Relaxed structures: ZrZn2Al

The amount of Cd in ZrZn2Al was varied, by putting it in place of one Al atom in cells of 32 and 16 atoms. In each cell the atoms and the lattice relaxed.

Cd substituting for Al in ZrZn2Al (P4/mmm), 12.5% Cd, relaxed in PBEsol (VASP):
{"group": "I4/mmm", "cell": {"a": 11.383, "c": 8.097}, "sites": [["Al", "2b", 0, 0, 0.5], ["Al", "4c", 0, 0.5, 0], ["Al", "8h", 0.2495, 0.2495, 0], ["Cd", "2a", 0, 0, 0], ["Zn", "16k", 0.125, 0.375, 0.25], ["Zn", "16m", 0.1267, 0.1267, 0.2504], ["Zr", "8i", 0, 0.2545, 0], ["Zr", "8j", 0, 0.2502, 0.5]]}

Cd substituting for Al in ZrZn2Al (P4/mmm), 25% Cd, relaxed in PBEsol (VASP):
{"group": "I4/mmm", "cell": {"a": 8.097, "c": 8.082}, "sites": [["Al", "2b", 0, 0, 0.5], ["Al", "4c", 0, 0.5, 0], ["Cd", "2a", 0, 0, 0], ["Zn", "16n", 0, 0.254, 0.2488], ["Zr", "8h", 0.2443, 0.2443, 0.5]]}
